Relaxed structures: Cs2Sr2AsSb

In Cs2Sr2AsSb, a fraction x of the Sr atoms was replaced by Ba. Every composition used one cell of 12 atoms with 4 of these sites, and the atoms and the lattice relaxed.

Cs4BaSr3As2Sb2 (Fmm2), relaxed in PBEsol:
{"group": "Fmm2", "cell": {"a": 11.125, "b": 11.195, "c": 16.957}, "sites": [["As", "8c", 0, 0.2404, 0.3428], ["Ba", "4a", 0, 0, 0.9254], ["Cs", "8c", 0, 0.2441, 0.6255], ["Cs", "8d", 0.2344, 0, 0.251], ["Sb", "8d", 0.2476, 0, 0.5359], ["Sr", "4a", 0, 0, 0.4327], ["Sr", "8b", 0.25, 0.25, 0.4305]]}

Cs2BaSrAsSb (Pmm2), relaxed in r2SCAN:
{"group": "Pmm2", "cell": {"a": 5.706, "b": 5.757, "c": 8.641}, "sites": [["As", "1d", 0.5, 0.5, 0.1857], ["Ba", "1c", 0.5, 0, 0.3573], ["Cs", "1a", 0, 0, 0.0009], ["Cs", "1d", 0.5, 0.5, 0.7529], ["Sb", "1a", 0, 0, 0.5709], ["Sr", "1b", 0, 0.5, 0.3618]]}

Cs2BaSrAsSb (Pmm2), relaxed in PBEsol:
{"group": "Pmm2", "cell": {"a": 5.609, "b": 5.657, "c": 8.503}, "sites": [["As", "1c", 0.5, 0, 0.182], ["Ba", "1d", 0.5, 0.5, 0.3575], ["Cs", "1b", 0, 0.5, 0.0021], ["Cs", "1c", 0.5, 0, 0.7518], ["Sb", "1b", 0, 0.5, 0.5747], ["Sr", "1a", 0, 0, 0.3613]]}

Cs2BaSrAsSb (Pmm2), relaxed in r2SCAN+rVV10:
{"group": "Pmm2", "cell": {"a": 5.645, "b": 5.701, "c": 8.567}, "sites": [["As", "1d", 0.5, 0.5, 0.182], ["Ba", "1c", 0.5, 0, 0.3568], ["Cs", "1a", 0, 0, 0.003], ["Cs", "1d", 0.5, 0.5, 0.7522], ["Sb", "1a", 0, 0, 0.5738], ["Sr", "1b", 0, 0.5, 0.3616]]}

Cs4Ba3SrAs2Sb2 (Fmm2), relaxed in PBEsol:
{"group": "Fmm2", "cell": {"a": 11.37, "b": 11.398, "c": 17.022}, "sites": [["As", "8d", 0.2392, 0, 0.3404], ["Ba", "4a", 0, 0, 0.926], ["Ba", "8b", 0.25, 0.25, 0.4292], ["Cs", "8c", 0, 0.2292, 0.2505], ["Cs", "8d", 0.2408, 0, 0.6269], ["Sb", "8c", 0, 0.2474, 0.538], ["Sr", "4a", 0, 0, 0.4336]]}

Cs2Ba2AsSb (P4mm), relaxed in r2SCAN:
{"group": "P4mm", "cell": {"a": 5.852, "c": 8.674}, "sites": [["As", "1a", 0, 0, 0.8184], ["Ba", "2c", 0, 0.5, 0.641], ["Cs", "1a", 0, 0, 0.2442], ["Cs", "1b", 0.5, 0.5, 0.0005], ["Sb", "1b", 0.5, 0.5, 0.4254]]}

Cs2Ba2AsSb (P4mm), relaxed in r2SCAN+rVV10:
{"group": "P4mm", "cell": {"a": 5.777, "c": 8.608}, "sites": [["As", "1a", 0, 0, 0.8229], ["Ba", "2c", 0, 0.5, 0.6412], ["Cs", "1a", 0, 0, 0.2462], ["Cs", "1b", 0.5, 0.5, 0.9974], ["Sb", "1b", 0.5, 0.5, 0.4216]]}
